Relaxed structures: Mo

In pure Mo, one Mo atom in 32 was replaced by Si, Sc or Pd. All runs used one cell of 32 atoms, in which the atoms and the lattice relaxed.

Mo (Im-3m), relaxed in r2SCAN+SOC:
{"group": "Im-3m", "cell": {"a": 3.151}, "sites": [["Mo", "2a", 0, 0, 0]]}

Si substituting for Mo in Mo (Im-3m), 1 in 32, relaxed in r2SCAN:
{"group": "Fm-3m", "cell": {"a": 12.575}, "sites": [["Mo", "4b", 0, 0, 0.5], ["Mo", "8c", 0.25, 0.25, 0.25], ["Mo", "24d", 0, 0.25, 0.25], ["Mo", "24e", 0, 0, 0.248], ["Mo", "32f", 0.1247, 0.1247, 0.3753], ["Mo", "32f", 0.1257, 0.1257, 0.1257], ["Si", "4a", 0, 0, 0]]}

Si substituting for Mo in Mo (Im-3m), 1 in 32, relaxed in PBEsol:
{"group": "Fm-3m", "cell": {"a": 12.492}, "sites": [["Mo", "4b", 0, 0, 0.5], ["Mo", "8c", 0.25, 0.25, 0.25], ["Mo", "24d", 0, 0.25, 0.25], ["Mo", "24e", 0, 0, 0.2483], ["Mo", "32f", 0.1247, 0.1247, 0.3753], ["Mo", "32f", 0.1256, 0.1256, 0.1256], ["Si", "4a", 0, 0, 0]]}

Si substituting for Mo in Mo (Im-3m), 1 in 32, relaxed in r2SCAN+SOC:
{"group": "Fm-3m", "cell": {"a": 12.576}, "sites": [["Mo", "4b", 0, 0, 0.5], ["Mo", "8c", 0.25, 0.25, 0.25], ["Mo", "24d", 0, 0.25, 0.25], ["Mo", "24e", 0, 0, 0.248], ["Mo", "32f", 0.1247, 0.1247, 0.3753], ["Mo", "32f", 0.1257, 0.1257, 0.1257], ["Si", "4a", 0, 0, 0]]}

Sc substituting for Mo in Mo (Im-3m), 1 in 32, relaxed in r2SCAN:
{"group": "Fm-3m", "cell": {"a": 12.628}, "sites": [["Mo", "4b", 0, 0, 0.5], ["Mo", "8c", 0.25, 0.25, 0.25], ["Mo", "24d", 0, 0.25, 0.25], ["Mo", "24e", 0, 0, 0.2502], ["Mo", "32f", 0.1241, 0.1241, 0.3759], ["Mo", "32f", 0.1275, 0.1275, 0.1275], ["Sc", "4a", 0, 0, 0]]}

Sc substituting for Mo in Mo (Im-3m), 1 in 32, relaxed in PBEsol:
{"group": "Fm-3m", "cell": {"a": 12.54}, "sites": [["Mo", "4b", 0, 0, 0.5], ["Mo", "8c", 0.25, 0.25, 0.25], ["Mo", "24d", 0, 0.25, 0.25], ["Mo", "24e", 0, 0, 0.2502], ["Mo", "32f", 0.1242, 0.1242, 0.3758], ["Mo", "32f", 0.1272, 0.1272, 0.1272], ["Sc", "4a", 0, 0, 0]]}

Sc substituting for Mo in Mo (Im-3m), 1 in 32, relaxed in r2SCAN+SOC:
{"group": "Fm-3m", "cell": {"a": 12.629}, "sites": [["Mo", "4b", 0, 0, 0.5], ["Mo", "8c", 0.25, 0.25, 0.25], ["Mo", "24d", 0, 0.25, 0.25], ["Mo", "24e", 0, 0, 0.2502], ["Mo", "32f", 0.1241, 0.1241, 0.3759], ["Mo", "32f", 0.1275, 0.1275, 0.1275], ["Sc", "4a", 0, 0, 0]]}

Pd substituting for Mo in Mo (Im-3m), 1 in 32, relaxed in r2SCAN:
{"group": "Fm-3m", "cell": {"a": 12.598}, "sites": [["Mo", "4b", 0, 0, 0.5], ["Mo", "8c", 0.25, 0.25, 0.25], ["Mo", "24d", 0, 0.25, 0.25], ["Mo", "24e", 0, 0, 0.2465], ["Mo", "32f", 0.1244, 0.1244, 0.3756], ["Mo", "32f", 0.1275, 0.1275, 0.1275], ["Pd", "4a", 0, 0, 0]]}

Pd substituting for Mo in Mo (Im-3m), 1 in 32, relaxed in PBEsol:
{"group": "Fm-3m", "cell": {"a": 12.514}, "sites": [["Mo", "4b", 0, 0, 0.5], ["Mo", "8c", 0.25, 0.25, 0.25], ["Mo", "24d", 0, 0.25, 0.25], ["Mo", "24e", 0, 0, 0.2465], ["Mo", "32f", 0.1245, 0.1245, 0.3755], ["Mo", "32f", 0.1276, 0.1276, 0.1276], ["Pd", "4a", 0, 0, 0]]}

Pd substituting for Mo in Mo (Im-3m), 1 in 32, relaxed in r2SCAN+SOC:
{"group": "Fm-3m", "cell": {"a": 12.599}, "sites": [["Mo", "4b", 0, 0, 0.5], ["Mo", "8c", 0.25, 0.25, 0.25], ["Mo", "24d", 0, 0.25, 0.25], ["Mo", "24e", 0, 0, 0.2465], ["Mo", "32f", 0.1244, 0.1244, 0.3756], ["Mo", "32f", 0.1276, 0.1276, 0.1276], ["Pd", "4a", 0, 0, 0]]}
